Relaxed structures: MgHg4S4Se

Biaxial strain was applied to MgHg4S4Se in the (0001) plane. Positive strain is tensile. Indices refer to the conventional cell of the ordered crystal (R3m). The atoms and the rest of the lattice relaxed, so that the only stress is the imposed one.

MgHg4S4Se (R3m), relaxed in BEEF-vdW (VASP):
{"group": "R3m", "cell": {"a": 4.287, "c": 52.196}, "sites": [["Hg", "3a", 0, 0, 0.2672], ["Hg", "3a", 0, 0, 0.4659], ["Hg", "3a", 0, 0, 0.7323], ["Hg", "3a", 0, 0, 0.8664], ["Mg", "3a", 0, 0, 0.0015], ["S", "3a", 0, 0, 0.0487], ["S", "3a", 0, 0, 0.5162], ["S", "3a", 0, 0, 0.7824], ["S", "3a", 0, 0, 0.9166], ["Se", "3a", 0, 0, 0.3196]]}

MgHg4S4Se (R3m), relaxed in r2SCAN+D3(BJ) (our DFT code):
{"group": "R3m", "cell": {"a": 4.181, "c": 50.804}, "sites": [["Hg", "3a", 0, 0, 0.1338], ["Hg", "3a", 0, 0, 0.2674], ["Hg", "3a", 0, 0, 0.5341], ["Hg", "3a", 0, 0, 0.7334], ["Mg", "3a", 0, 0, 0.9985], ["S", "3a", 0, 0, 0.0836], ["S", "3a", 0, 0, 0.2172], ["S", "3a", 0, 0, 0.4837], ["S", "3a", 0, 0, 0.9506], ["Se", "3a", 0, 0, 0.681]]}

MgHg4S4Se (R3m), relaxed in PBEsol+D3(BJ) (SIESTA):
{"group": "R3m", "cell": {"a": 4.164, "c": 50.129}, "sites": [["Hg", "3a", 0, 0, 0.1343], ["Hg", "3a", 0, 0, 0.2676], ["Hg", "3a", 0, 0, 0.5343], ["Hg", "3a", 0, 0, 0.734], ["Mg", "3a", 0, 0, 0.9982], ["S", "3a", 0, 0, 0.0836], ["S", "3a", 0, 0, 0.2169], ["S", "3a", 0, 0, 0.4836], ["S", "3a", 0, 0, 0.9497], ["Se", "3a", 0, 0, 0.6812]]}

MgHg4S4Se (R3m), -1.6% biaxial strain in the (0001) plane, relaxed in r2SCAN (our DFT code):
{"group": "R3m", "cell": {"a": 4.136, "c": 51.864}, "sites": [["Hg", "3a", 0, 0, 0.2671], ["Hg", "3a", 0, 0, 0.4666], ["Hg", "3a", 0, 0, 0.7332], ["Hg", "3a", 0, 0, 0.8668], ["Mg", "3a", 0, 0, 0.0018], ["S", "3a", 0, 0, 0.0489], ["S", "3a", 0, 0, 0.5158], ["S", "3a", 0, 0, 0.7823], ["S", "3a", 0, 0, 0.9159], ["Se", "3a", 0, 0, 0.3183]]}

MgHg4S4Se (R3m), -1.6% biaxial strain in the (0001) plane, relaxed in PBEsol (our DFT code):
{"group": "R3m", "cell": {"a": 4.106, "c": 51.457}, "sites": [["Hg", "3a", 0, 0, 0.2667], ["Hg", "3a", 0, 0, 0.4666], ["Hg", "3a", 0, 0, 0.7334], ["Hg", "3a", 0, 0, 0.8666], ["Mg", "3a", 0, 0, 0.002], ["S", "3a", 0, 0, 0.0494], ["S", "3a", 0, 0, 0.5158], ["S", "3a", 0, 0, 0.7825], ["S", "3a", 0, 0, 0.9158], ["Se", "3a", 0, 0, 0.3179]]}

MgHg4S4Se (R3m), -1.6% biaxial strain in the (0001) plane, relaxed in r2SCAN+D3(BJ) (our DFT code):
{"group": "R3m", "cell": {"a": 4.114, "c": 51.628}, "sites": [["Hg", "3a", 0, 0, 0.2672], ["Hg", "3a", 0, 0, 0.4666], ["Hg", "3a", 0, 0, 0.7332], ["Hg", "3a", 0, 0, 0.8668], ["Mg", "3a", 0, 0, 0.0018], ["S", "3a", 0, 0, 0.0488], ["S", "3a", 0, 0, 0.5158], ["S", "3a", 0, 0, 0.7822], ["S", "3a", 0, 0, 0.9159], ["Se", "3a", 0, 0, 0.3183]]}

MgHg4S4Se (R3m), -1.6% biaxial strain in the (0001) plane, relaxed in HSE06 (our DFT code):
{"group": "R3m", "cell": {"a": 4.132, "c": 51.812}, "sites": [["Hg", "3a", 0, 0, 0.267], ["Hg", "3a", 0, 0, 0.4666], ["Hg", "3a", 0, 0, 0.7332], ["Hg", "3a", 0, 0, 0.8667], ["Mg", "3a", 0, 0, 0.0019], ["S", "3a", 0, 0, 0.0491], ["S", "3a", 0, 0, 0.5158], ["S", "3a", 0, 0, 0.7824], ["S", "3a", 0, 0, 0.9159], ["Se", "3a", 0, 0, 0.3181]]}

MgHg4S4Se (R3m), -1.6% biaxial strain in the (0001) plane, relaxed in HISS (our DFT code):
{"group": "R3m", "cell": {"a": 4.104, "c": 51.516}, "sites": [["Hg", "3a", 0, 0, 0.1333], ["Hg", "3a", 0, 0, 0.2666], ["Hg", "3a", 0, 0, 0.5333], ["Hg", "3a", 0, 0, 0.7332], ["Mg", "3a", 0, 0, 0.9981], ["S", "3a", 0, 0, 0.0842], ["S", "3a", 0, 0, 0.2175], ["S", "3a", 0, 0, 0.4842], ["S", "3a", 0, 0, 0.9508], ["Se", "3a", 0, 0, 0.6821]]}

MgHg4S4Se (R3m), -1.6% biaxial strain in the (0001) plane, relaxed in PBEsol+D3(BJ) (SIESTA):
{"group": "R3m", "cell": {"a": 4.097, "c": 51.107}, "sites": [["Hg", "3a", 0, 0, 0.2667], ["Hg", "3a", 0, 0, 0.4664], ["Hg", "3a", 0, 0, 0.7331], ["Hg", "3a", 0, 0, 0.8665], ["Mg", "3a", 0, 0, 0.0022], ["S", "3a", 0, 0, 0.0496], ["S", "3a", 0, 0, 0.5158], ["S", "3a", 0, 0, 0.7825], ["S", "3a", 0, 0, 0.9158], ["Se", "3a", 0, 0, 0.3181]]}

MgHg4S4Se (R3m), -0.8% biaxial strain in the (0001) plane, relaxed in r2SCAN (our DFT code):
{"group": "R3m", "cell": {"a": 4.17, "c": 51.469}, "sites": [["Hg", "3a", 0, 0, 0.1335], ["Hg", "3a", 0, 0, 0.2671], ["Hg", "3a", 0, 0, 0.5337], ["Hg", "3a", 0, 0, 0.7332], ["Mg", "3a", 0, 0, 0.9984], ["S", "3a", 0, 0, 0.0838], ["S", "3a", 0, 0, 0.2175], ["S", "3a", 0, 0, 0.4839], ["S", "3a", 0, 0, 0.9508], ["Se", "3a", 0, 0, 0.6814]]}

MgHg4S4Se (R3m), -0.8% biaxial strain in the (0001) plane, relaxed in PBEsol (our DFT code):
{"group": "R3m", "cell": {"a": 4.139, "c": 51.057}, "sites": [["Hg", "3a", 0, 0, 0.1337], ["Hg", "3a", 0, 0, 0.2669], ["Hg", "3a", 0, 0, 0.5337], ["Hg", "3a", 0, 0, 0.7336], ["Mg", "3a", 0, 0, 0.9982], ["S", "3a", 0, 0, 0.084], ["S", "3a", 0, 0, 0.2173], ["S", "3a", 0, 0, 0.4839], ["S", "3a", 0, 0, 0.9503], ["Se", "3a", 0, 0, 0.6817]]}

MgHg4S4Se (R3m), -0.8% biaxial strain in the (0001) plane, relaxed in r2SCAN+D3(BJ) (our DFT code):
{"group": "R3m", "cell": {"a": 4.148, "c": 51.214}, "sites": [["Hg", "3a", 0, 0, 0.2669], ["Hg", "3a", 0, 0, 0.4663], ["Hg", "3a", 0, 0, 0.7329], ["Hg", "3a", 0, 0, 0.8665], ["Mg", "3a", 0, 0, 0.0016], ["S", "3a", 0, 0, 0.0491], ["S", "3a", 0, 0, 0.516], ["S", "3a", 0, 0, 0.7825], ["S", "3a", 0, 0, 0.9162], ["Se", "3a", 0, 0, 0.3187]]}

MgHg4S4Se (R3m), -0.8% biaxial strain in the (0001) plane, relaxed in HSE06 (our DFT code):
{"group": "R3m", "cell": {"a": 4.165, "c": 51.45}, "sites": [["Hg", "3a", 0, 0, 0.2667], ["Hg", "3a", 0, 0, 0.4663], ["Hg", "3a", 0, 0, 0.733], ["Hg", "3a", 0, 0, 0.8664], ["Mg", "3a", 0, 0, 0.0017], ["S", "3a", 0, 0, 0.0493], ["S", "3a", 0, 0, 0.5161], ["S", "3a", 0, 0, 0.7826], ["S", "3a", 0, 0, 0.9161], ["Se", "3a", 0, 0, 0.3184]]}

MgHg4S4Se (R3m), -0.8% biaxial strain in the (0001) plane, relaxed in HISS (our DFT code):
{"group": "R3m", "cell": {"a": 4.138, "c": 51.148}, "sites": [["Hg", "3a", 0, 0, 0.1336], ["Hg", "3a", 0, 0, 0.2669], ["Hg", "3a", 0, 0, 0.5336], ["Hg", "3a", 0, 0, 0.7334], ["Mg", "3a", 0, 0, 0.9982], ["S", "3a", 0, 0, 0.084], ["S", "3a", 0, 0, 0.2173], ["S", "3a", 0, 0, 0.4839], ["S", "3a", 0, 0, 0.9505], ["Se", "3a", 0, 0, 0.6818]]}

MgHg4S4Se (R3m), -0.8% biaxial strain in the (0001) plane, relaxed in PBEsol+D3(BJ) (SIESTA):
{"group": "R3m", "cell": {"a": 4.13, "c": 50.631}, "sites": [["Hg", "3a", 0, 0, 0.2663], ["Hg", "3a", 0, 0, 0.4661], ["Hg", "3a", 0, 0, 0.7328], ["Hg", "3a", 0, 0, 0.8661], ["Mg", "3a", 0, 0, 0.002], ["S", "3a", 0, 0, 0.05], ["S", "3a", 0, 0, 0.5161], ["S", "3a", 0, 0, 0.7828], ["S", "3a", 0, 0, 0.9161], ["Se", "3a", 0, 0, 0.3184]]}

MgHg4S4Se (R3m), +0.8% biaxial strain in the (0001) plane, relaxed in r2SCAN (our DFT code):
{"group": "R3m", "cell": {"a": 4.237, "c": 50.696}, "sites": [["Hg", "3a", 0, 0, 0.1342], ["Hg", "3a", 0, 0, 0.2677], ["Hg", "3a", 0, 0, 0.5343], ["Hg", "3a", 0, 0, 0.7337], ["Mg", "3a", 0, 0, 0.9987], ["S", "3a", 0, 0, 0.0833], ["S", "3a", 0, 0, 0.217], ["S", "3a", 0, 0, 0.4834], ["S", "3a", 0, 0, 0.9503], ["Se", "3a", 0, 0, 0.6807]]}

MgHg4S4Se (R3m), +0.8% biaxial strain in the (0001) plane, relaxed in PBEsol (our DFT code):
{"group": "R3m", "cell": {"a": 4.206, "c": 50.291}, "sites": [["Hg", "3a", 0, 0, 0.266], ["Hg", "3a", 0, 0, 0.4656], ["Hg", "3a", 0, 0, 0.7324], ["Hg", "3a", 0, 0, 0.8657], ["Mg", "3a", 0, 0, 0.0015], ["S", "3a", 0, 0, 0.0502], ["S", "3a", 0, 0, 0.5165], ["S", "3a", 0, 0, 0.7832], ["S", "3a", 0, 0, 0.9165], ["Se", "3a", 0, 0, 0.3189]]}

MgHg4S4Se (R3m), +0.8% biaxial strain in the (0001) plane, relaxed in r2SCAN+D3(BJ) (our DFT code):
{"group": "R3m", "cell": {"a": 4.215, "c": 50.401}, "sites": [["Hg", "3a", 0, 0, 0.1342], ["Hg", "3a", 0, 0, 0.2678], ["Hg", "3a", 0, 0, 0.5344], ["Hg", "3a", 0, 0, 0.7337], ["Mg", "3a", 0, 0, 0.9987], ["S", "3a", 0, 0, 0.0833], ["S", "3a", 0, 0, 0.217], ["S", "3a", 0, 0, 0.4834], ["S", "3a", 0, 0, 0.9503], ["Se", "3a", 0, 0, 0.6807]]}

MgHg4S4Se (R3m), +0.8% biaxial strain in the (0001) plane, relaxed in HSE06 (our DFT code):
{"group": "R3m", "cell": {"a": 4.232, "c": 50.746}, "sites": [["Hg", "3a", 0, 0, 0.1341], ["Hg", "3a", 0, 0, 0.2676], ["Hg", "3a", 0, 0, 0.5342], ["Hg", "3a", 0, 0, 0.7337], ["Mg", "3a", 0, 0, 0.9986], ["S", "3a", 0, 0, 0.0834], ["S", "3a", 0, 0, 0.217], ["S", "3a", 0, 0, 0.4835], ["S", "3a", 0, 0, 0.9502], ["Se", "3a", 0, 0, 0.681]]}

MgHg4S4Se (R3m), +0.8% biaxial strain in the (0001) plane, relaxed in HISS (our DFT code):
{"group": "R3m", "cell": {"a": 4.204, "c": 50.43}, "sites": [["Hg", "3a", 0, 0, 0.1342], ["Hg", "3a", 0, 0, 0.2674], ["Hg", "3a", 0, 0, 0.5342], ["Hg", "3a", 0, 0, 0.7339], ["Mg", "3a", 0, 0, 0.9985], ["S", "3a", 0, 0, 0.0835], ["S", "3a", 0, 0, 0.2168], ["S", "3a", 0, 0, 0.4835], ["S", "3a", 0, 0, 0.95], ["Se", "3a", 0, 0, 0.6812]]}

MgHg4S4Se (R3m), +0.8% biaxial strain in the (0001) plane, relaxed in PBEsol+D3(BJ) (SIESTA):
{"group": "R3m", "cell": {"a": 4.196, "c": 49.65}, "sites": [["Hg", "3a", 0, 0, 0.2657], ["Hg", "3a", 0, 0, 0.4653], ["Hg", "3a", 0, 0, 0.732], ["Hg", "3a", 0, 0, 0.8654], ["Mg", "3a", 0, 0, 0.0016], ["S", "3a", 0, 0, 0.0507], ["S", "3a", 0, 0, 0.5167], ["S", "3a", 0, 0, 0.7834], ["S", "3a", 0, 0, 0.9167], ["Se", "3a", 0, 0, 0.3192]]}

MgHg4S4Se (R3m), +1.6% biaxial strain in the (0001) plane, relaxed in r2SCAN (our DFT code):
{"group": "R3m", "cell": {"a": 4.271, "c": 50.322}, "sites": [["Hg", "3a", 0, 0, 0.2661], ["Hg", "3a", 0, 0, 0.4654], ["Hg", "3a", 0, 0, 0.732], ["Hg", "3a", 0, 0, 0.8656], ["Mg", "3a", 0, 0, 0.0012], ["S", "3a", 0, 0, 0.0499], ["S", "3a", 0, 0, 0.5168], ["S", "3a", 0, 0, 0.7833], ["S", "3a", 0, 0, 0.9169], ["Se", "3a", 0, 0, 0.3195]]}

MgHg4S4Se (R3m), +1.6% biaxial strain in the (0001) plane, relaxed in PBEsol (our DFT code):
{"group": "R3m", "cell": {"a": 4.24, "c": 49.92}, "sites": [["Hg", "3a", 0, 0, 0.1345], ["Hg", "3a", 0, 0, 0.2679], ["Hg", "3a", 0, 0, 0.5346], ["Hg", "3a", 0, 0, 0.7342], ["Mg", "3a", 0, 0, 0.9987], ["S", "3a", 0, 0, 0.0832], ["S", "3a", 0, 0, 0.2166], ["S", "3a", 0, 0, 0.4832], ["S", "3a", 0, 0, 0.9496], ["Se", "3a", 0, 0, 0.6808]]}

MgHg4S4Se (R3m), +1.6% biaxial strain in the (0001) plane, relaxed in BEEF-vdW (VASP):
{"group": "R3m", "cell": {"a": 4.356, "c": 51.51}, "sites": [["Hg", "3a", 0, 0, 0.1341], ["Hg", "3a", 0, 0, 0.2682], ["Hg", "3a", 0, 0, 0.5346], ["Hg", "3a", 0, 0, 0.7332], ["Mg", "3a", 0, 0, 0.9988], ["S", "3a", 0, 0, 0.083], ["S", "3a", 0, 0, 0.2172], ["S", "3a", 0, 0, 0.4834], ["S", "3a", 0, 0, 0.9509], ["Se", "3a", 0, 0, 0.6799]]}

MgHg4S4Se (R3m), +1.6% biaxial strain in the (0001) plane, relaxed in r2SCAN+D3(BJ) (our DFT code):
{"group": "R3m", "cell": {"a": 4.248, "c": 50.005}, "sites": [["Hg", "3a", 0, 0, 0.1345], ["Hg", "3a", 0, 0, 0.2681], ["Hg", "3a", 0, 0, 0.5347], ["Hg", "3a", 0, 0, 0.7339], ["Mg", "3a", 0, 0, 0.9989], ["S", "3a", 0, 0, 0.083], ["S", "3a", 0, 0, 0.2167], ["S", "3a", 0, 0, 0.4832], ["S", "3a", 0, 0, 0.95], ["Se", "3a", 0, 0, 0.6804]]}

MgHg4S4Se (R3m), +1.6% biaxial strain in the (0001) plane, relaxed in HSE06 (our DFT code):
{"group": "R3m", "cell": {"a": 4.266, "c": 50.408}, "sites": [["Hg", "3a", 0, 0, 0.1343], ["Hg", "3a", 0, 0, 0.2678], ["Hg", "3a", 0, 0, 0.5345], ["Hg", "3a", 0, 0, 0.7339], ["Mg", "3a", 0, 0, 0.9987], ["S", "3a", 0, 0, 0.0832], ["S", "3a", 0, 0, 0.2168], ["S", "3a", 0, 0, 0.4833], ["S", "3a", 0, 0, 0.95], ["Se", "3a", 0, 0, 0.6808]]}

MgHg4S4Se (R3m), +1.6% biaxial strain in the (0001) plane, relaxed in HISS (our DFT code):
{"group": "R3m", "cell": {"a": 4.238, "c": 50.086}, "sites": [["Hg", "3a", 0, 0, 0.1344], ["Hg", "3a", 0, 0, 0.2677], ["Hg", "3a", 0, 0, 0.5345], ["Hg", "3a", 0, 0, 0.7341], ["Mg", "3a", 0, 0, 0.9987], ["S", "3a", 0, 0, 0.0833], ["S", "3a", 0, 0, 0.2166], ["S", "3a", 0, 0, 0.4833], ["S", "3a", 0, 0, 0.9498], ["Se", "3a", 0, 0, 0.681]]}

MgHg4S4Se (R3m), +1.6% biaxial strain in the (0001) plane, relaxed in PBEsol+D3(BJ) (SIESTA):
{"group": "R3m", "cell": {"a": 4.23, "c": 49.159}, "sites": [["Hg", "3a", 0, 0, 0.135], ["Hg", "3a", 0, 0, 0.2683], ["Hg", "3a", 0, 0, 0.5351], ["Hg", "3a", 0, 0, 0.7346], ["Mg", "3a", 0, 0, 0.9985], ["S", "3a", 0, 0, 0.083], ["S", "3a", 0, 0, 0.2163], ["S", "3a", 0, 0, 0.483], ["S", "3a", 0, 0, 0.9489], ["Se", "3a", 0, 0, 0.6805]]}

MgHg4S4Se (R3m), +1.6% biaxial strain in the (0001) plane, other dimensions held, relaxed in r2SCAN (our DFT code):
{"group": "R3m", "cell": {"a": 4.271, "c": 51.08}, "sites": [["Hg", "3a", 0, 0, 0.2663], ["Hg", "3a", 0, 0, 0.4657], ["Hg", "3a", 0, 0, 0.7324], ["Hg", "3a", 0, 0, 0.8659], ["Mg", "3a", 0, 0, 0.0013], ["S", "3a", 0, 0, 0.0497], ["S", "3a", 0, 0, 0.5165], ["S", "3a", 0, 0, 0.7831], ["S", "3a", 0, 0, 0.9166], ["Se", "3a", 0, 0, 0.3192]]}

MgHg4S4Se (R3m), +1.6% biaxial strain in the (0001) plane, other dimensions held, relaxed in PBEsol (our DFT code):
{"group": "R3m", "cell": {"a": 4.24, "c": 50.67}, "sites": [["Hg", "3a", 0, 0, 0.1343], ["Hg", "3a", 0, 0, 0.2675], ["Hg", "3a", 0, 0, 0.5343], ["Hg", "3a", 0, 0, 0.734], ["Mg", "3a", 0, 0, 0.9985], ["S", "3a", 0, 0, 0.0835], ["S", "3a", 0, 0, 0.2168], ["S", "3a", 0, 0, 0.4835], ["S", "3a", 0, 0, 0.9498], ["Se", "3a", 0, 0, 0.6812]]}

MgHg4S4Se (R3m), +1.6% biaxial strain in the (0001) plane, other dimensions held, relaxed in r2SCAN+D3(BJ) (our DFT code):
{"group": "R3m", "cell": {"a": 4.248, "c": 50.805}, "sites": [["Hg", "3a", 0, 0, 0.1342], ["Hg", "3a", 0, 0, 0.2677], ["Hg", "3a", 0, 0, 0.5343], ["Hg", "3a", 0, 0, 0.7337], ["Mg", "3a", 0, 0, 0.9987], ["S", "3a", 0, 0, 0.0833], ["S", "3a", 0, 0, 0.2169], ["S", "3a", 0, 0, 0.4835], ["S", "3a", 0, 0, 0.9503], ["Se", "3a", 0, 0, 0.6808]]}

MgHg4S4Se (R3m), +1.6% biaxial strain in the (0001) plane, other dimensions held, relaxed in HSE06 (our DFT code):
{"group": "R3m", "cell": {"a": 4.266, "c": 51.093}, "sites": [["Hg", "3a", 0, 0, 0.1341], ["Hg", "3a", 0, 0, 0.2675], ["Hg", "3a", 0, 0, 0.5342], ["Hg", "3a", 0, 0, 0.7338], ["Mg", "3a", 0, 0, 0.9986], ["S", "3a", 0, 0, 0.0835], ["S", "3a", 0, 0, 0.2169], ["S", "3a", 0, 0, 0.4835], ["S", "3a", 0, 0, 0.9502], ["Se", "3a", 0, 0, 0.6811]]}

MgHg4S4Se (R3m), +1.6% biaxial strain in the (0001) plane, other dimensions held, relaxed in HISS (our DFT code):
{"group": "R3m", "cell": {"a": 4.238, "c": 50.781}, "sites": [["Hg", "3a", 0, 0, 0.1342], ["Hg", "3a", 0, 0, 0.2674], ["Hg", "3a", 0, 0, 0.5342], ["Hg", "3a", 0, 0, 0.734], ["Mg", "3a", 0, 0, 0.9985], ["S", "3a", 0, 0, 0.0836], ["S", "3a", 0, 0, 0.2168], ["S", "3a", 0, 0, 0.4835], ["S", "3a", 0, 0, 0.95], ["Se", "3a", 0, 0, 0.6813]]}

MgHg4S4Se (R3m), +1.6% biaxial strain in the (0001) plane, other dimensions held, relaxed in PBEsol+D3(BJ) (SIESTA):
{"group": "R3m", "cell": {"a": 4.23, "c": 50.15}, "sites": [["Hg", "3a", 0, 0, 0.1346], ["Hg", "3a", 0, 0, 0.2678], ["Hg", "3a", 0, 0, 0.5346], ["Hg", "3a", 0, 0, 0.7344], ["Mg", "3a", 0, 0, 0.9983], ["S", "3a", 0, 0, 0.0834], ["S", "3a", 0, 0, 0.2166], ["S", "3a", 0, 0, 0.4833], ["S", "3a", 0, 0, 0.9493], ["Se", "3a", 0, 0, 0.6811]]}
